Relaxed structures: InBN2

A uniaxial stress strained InBN2 along [110]. Positive strain is tensile. Indices refer to the conventional cell of the ordered crystal (P-4m2). The atoms and the rest of the lattice relaxed, so that the only stress is the imposed one.

InBN2 (P-4m2), relaxed in PBE+D3(BJ) (GPAW):
{"group": "P-4m2", "cell": {"a": 2.921, "c": 4.668}, "sites": [["B", "1a", 0, 0, 0], ["In", "1c", 0.5, 0.5, 0.5], ["N", "2g", 0, 0.5, 0.8284]]}

InBN2 (P-4m2), relaxed in revTPSS (VASP):
{"group": "P-4m2", "cell": {"a": 2.922, "c": 4.713}, "sites": [["B", "1a", 0, 0, 0], ["In", "1c", 0.5, 0.5, 0.5], ["N", "2g", 0, 0.5, 0.83]]}

InBN2 (P-4m2), +0.5% uniaxial strain along [110], relaxed in PBE (VASP):
{"group": "C222", "cell": {"a": 4.157, "b": 4.187, "c": 4.692}, "sites": [["B", "2a", 0, 0, 0], ["In", "2c", 0, 0.5, 0.5], ["N", "4k", 0.25, 0.25, 0.1715]]}

InBN2 (P-4m2), +0.5% uniaxial strain along [110], relaxed in LDA (CP2K):
{"group": "C222", "cell": {"a": 4.098, "b": 4.127, "c": 4.632}, "sites": [["B", "2a", 0, 0, 0], ["In", "2c", 0, 0.5, 0.5], ["N", "4k", 0.25, 0.25, 0.1715]]}

InBN2 (P-4m2), +1% uniaxial strain along [110], relaxed in PBE (VASP):
{"group": "C222", "cell": {"a": 4.149, "b": 4.208, "c": 4.687}, "sites": [["B", "2a", 0, 0, 0], ["In", "2c", 0, 0.5, 0.5], ["N", "4k", 0.25, 0.25, 0.1715]]}

InBN2 (P-4m2), +1% uniaxial strain along [110], relaxed in LDA (CP2K):
{"group": "C222", "cell": {"a": 4.09, "b": 4.148, "c": 4.627}, "sites": [["B", "2a", 0, 0, 0], ["In", "2c", 0, 0.5, 0.5], ["N", "4k", 0.25, 0.25, 0.1715]]}

InBN2 (P-4m2), +1.5% uniaxial strain along [110], relaxed in PBE (VASP):
{"group": "C222", "cell": {"a": 4.14, "b": 4.229, "c": 4.683}, "sites": [["B", "2a", 0, 0, 0], ["In", "2c", 0, 0.5, 0.5], ["N", "4k", 0.25, 0.25, 0.1716]]}

InBN2 (P-4m2), +1.5% uniaxial strain along [110], relaxed in PBE+D3(BJ) (GPAW):
{"group": "C222", "cell": {"a": 4.105, "b": 4.192, "c": 4.655}, "sites": [["B", "2a", 0, 0, 0], ["In", "2c", 0, 0.5, 0.5], ["N", "4k", 0.25, 0.25, 0.1717]]}

InBN2 (P-4m2), +1.5% uniaxial strain along [110], relaxed in revTPSS (VASP):
{"group": "C222", "cell": {"a": 4.103, "b": 4.194, "c": 4.701}, "sites": [["B", "2a", 0, 0, 0], ["In", "2c", 0, 0.5, 0.5], ["N", "4k", 0.25, 0.25, 0.1701]]}

InBN2 (P-4m2), +1.5% uniaxial strain along [110], relaxed in LDA (CP2K):
{"group": "C222", "cell": {"a": 4.081, "b": 4.168, "c": 4.623}, "sites": [["B", "2a", 0, 0, 0], ["In", "2c", 0, 0.5, 0.5], ["N", "4k", 0.25, 0.25, 0.1716]]}

InBN2 (P-4m2), +1.5% uniaxial strain along [110], other dimensions held, relaxed in PBE (VASP):
{"group": "C222", "cell": {"a": 4.166, "b": 4.229, "c": 4.696}, "sites": [["B", "2a", 0, 0, 0], ["In", "2c", 0, 0.5, 0.5], ["N", "4k", 0.25, 0.25, 0.1717]]}

InBN2 (P-4m2), +1.5% uniaxial strain along [110], other dimensions held, relaxed in LDA (CP2K):
{"group": "C222", "cell": {"a": 4.107, "b": 4.168, "c": 4.637}, "sites": [["B", "2a", 0, 0, 0], ["In", "2c", 0, 0.5, 0.5], ["N", "4k", 0.25, 0.25, 0.1718]]}
